Relaxed structures: Ir3In

In Ir3In, every In atom was replaced by Mg, Al, Ga or Pb. Each began in the structure of Ir3In, and the atoms and the lattice relaxed within its symmetry.

Ir3In (Pm-3m), relaxed in AM05 (VASP):
{"group": "Pm-3m", "cell": {"a": 3.93}, "sites": [["In", "1b", 0.5, 0.5, 0.5], ["Ir", "3d", 0, 0, 0.5]]}

Ir3In (Pm-3m), relaxed in rev-vdW-DF2 (CP2K):
{"group": "Pm-3m", "cell": {"a": 3.974}, "sites": [["In", "1b", 0.5, 0.5, 0.5], ["Ir", "3d", 0, 0, 0.5]]}

Ir3Al (Pm-3m), relaxed in r2SCAN (VASP):
{"group": "Pm-3m", "cell": {"a": 3.837}, "sites": [["Al", "1b", 0.5, 0.5, 0.5], ["Ir", "3d", 0, 0, 0.5]]}

Ir3Al (Pm-3m), relaxed in PBEsol (GPAW):
{"group": "Pm-3m", "cell": {"a": 3.821}, "sites": [["Al", "1b", 0.5, 0.5, 0.5], ["Ir", "3d", 0, 0, 0.5]]}

Ir3Al (Pm-3m), relaxed in AM05 (VASP):
{"group": "Pm-3m", "cell": {"a": 3.815}, "sites": [["Al", "1b", 0.5, 0.5, 0.5], ["Ir", "3d", 0, 0, 0.5]]}

Ir3Al (Pm-3m), relaxed in rev-vdW-DF2 (CP2K):
{"group": "Pm-3m", "cell": {"a": 3.846}, "sites": [["Al", "1b", 0.5, 0.5, 0.5], ["Ir", "3d", 0, 0, 0.5]]}

Ir3Ga (Pm-3m), relaxed in PBEsol (GPAW):
{"group": "Pm-3m", "cell": {"a": 3.836}, "sites": [["Ga", "1b", 0.5, 0.5, 0.5], ["Ir", "3d", 0, 0, 0.5]]}

Ir3Ga (Pm-3m), relaxed in AM05 (VASP):
{"group": "Pm-3m", "cell": {"a": 3.828}, "sites": [["Ga", "1b", 0.5, 0.5, 0.5], ["Ir", "3d", 0, 0, 0.5]]}

Ir3Ga (Pm-3m), relaxed in rev-vdW-DF2 (CP2K):
{"group": "Pm-3m", "cell": {"a": 3.864}, "sites": [["Ga", "1b", 0.5, 0.5, 0.5], ["Ir", "3d", 0, 0, 0.5]]}

Ir3Pb (Pm-3m), relaxed in r2SCAN (VASP):
{"group": "Pm-3m", "cell": {"a": 4.023}, "sites": [["Ir", "3d", 0, 0, 0.5], ["Pb", "1b", 0.5, 0.5, 0.5]]}

Ir3Pb (Pm-3m), relaxed in PBEsol (GPAW):
{"group": "Pm-3m", "cell": {"a": 3.993}, "sites": [["Ir", "3d", 0, 0, 0.5], ["Pb", "1b", 0.5, 0.5, 0.5]]}

Ir3Pb (Pm-3m), relaxed in AM05 (VASP):
{"group": "Pm-3m", "cell": {"a": 3.988}, "sites": [["Ir", "3d", 0, 0, 0.5], ["Pb", "1b", 0.5, 0.5, 0.5]]}

Ir3Pb (Pm-3m), relaxed in rev-vdW-DF2 (CP2K):
{"group": "Pm-3m", "cell": {"a": 4.052}, "sites": [["Ir", "3d", 0, 0, 0.5], ["Pb", "1b", 0.5, 0.5, 0.5]]}

Ir3Al (Pm-3m), held on the lattice of Ir3In, relaxed in r2SCAN (VASP):
{"group": "Pm-3m", "cell": {"a": 3.961}, "sites": [["Al", "1b", 0.5, 0.5, 0.5], ["Ir", "3d", 0, 0, 0.5]]}

Ir3Al (Pm-3m), held on the lattice of Ir3In, relaxed in PBEsol (GPAW):
{"group": "Pm-3m", "cell": {"a": 3.933}, "sites": [["Al", "1b", 0.5, 0.5, 0.5], ["Ir", "3d", 0, 0, 0.5]]}

Ir3Al (Pm-3m), held on the lattice of Ir3In, relaxed in AM05 (VASP):
{"group": "Pm-3m", "cell": {"a": 3.93}, "sites": [["Al", "1b", 0.5, 0.5, 0.5], ["Ir", "3d", 0, 0, 0.5]]}

Ir3Al (Pm-3m), held on the lattice of Ir3In, relaxed in rev-vdW-DF2 (CP2K):
{"group": "Pm-3m", "cell": {"a": 3.974}, "sites": [["Al", "1b", 0.5, 0.5, 0.5], ["Ir", "3d", 0, 0, 0.5]]}
